Relaxed structures: Cu2ZnGeTe4

In Cu2ZnGeTe4, one Zn atom in 4 was replaced by Co or Ni. All runs used one cell of 32 atoms, in which the atoms and the lattice relaxed.

Co substituting for Zn in Cu2ZnGeTe4 (I-4), 1 in 4, spin-polarized, relaxed in r2SCAN (VASP):
{"group": "I-4", "cell": {"a": 8.509, "c": 23.871}, "sites": [["Co", "2a", 0, 0, 0], ["Cu", "4e", 0, 0, 0.2507], ["Cu", "4f", 0, 0.5, 0.0005], ["Cu", "8g", 0.2475, 0.2488, 0.1244], ["Ge", "8g", 0.2481, 0.7501, 0.1245], ["Te", "8g", 0.0043, 0.2562, 0.562], ["Te", "8g", 0.0044, 0.7565, 0.8118], ["Te", "8g", 0.0047, 0.2502, 0.0598], ["Te", "8g", 0.0055, 0.755, 0.3125], ["Zn", "2b", 0, 0, 0.5], ["Zn", "2c", 0, 0.5, 0.25], ["Zn", "2d", 0, 0.5, 0.75]]}

Co substituting for Zn in Cu2ZnGeTe4 (I-4), 1 in 4, spin-polarized, relaxed in PBEsol (VASP) (doubtful):
{"group": "I-4", "cell": {"a": 8.409, "c": 23.742}, "sites": [["Co", "2a", 0, 0, 0], ["Cu", "4e", 0, 0, 0.2508], ["Cu", "4f", 0, 0.5, 0.0013], ["Cu", "8g", 0.2481, 0.7513, 0.8762], ["Ge", "8g", 0.242, 0.7493, 0.1235], ["Te", "8g", 0.0039, 0.2571, 0.5616], ["Te", "8g", 0.006, 0.7573, 0.8119], ["Te", "8g", 0.0091, 0.7553, 0.3126], ["Te", "8g", 0.0131, 0.2427, 0.0564], ["Zn", "2b", 0, 0, 0.5], ["Zn", "2c", 0, 0.5, 0.25], ["Zn", "2d", 0, 0.5, 0.75]]}

Ni substituting for Zn in Cu2ZnGeTe4 (I-4), 1 in 4, spin-polarized, relaxed in PBEsol (VASP):
{"group": "I-4", "cell": {"a": 8.401, "c": 23.767}, "sites": [["Cu", "4e", 0, 0, 0.2506], ["Cu", "4f", 0, 0.5, 0.0017], ["Cu", "8g", 0.2481, 0.2488, 0.1238], ["Ge", "8g", 0.2419, 0.7493, 0.1231], ["Ni", "2a", 0, 0, 0], ["Te", "8g", 0.0048, 0.2575, 0.5615], ["Te", "8g", 0.0058, 0.7573, 0.8122], ["Te", "8g", 0.0084, 0.7557, 0.3126], ["Te", "8g", 0.0127, 0.2432, 0.0566], ["Zn", "2b", 0, 0, 0.5], ["Zn", "2c", 0, 0.5, 0.25], ["Zn", "2d", 0, 0.5, 0.75]]}
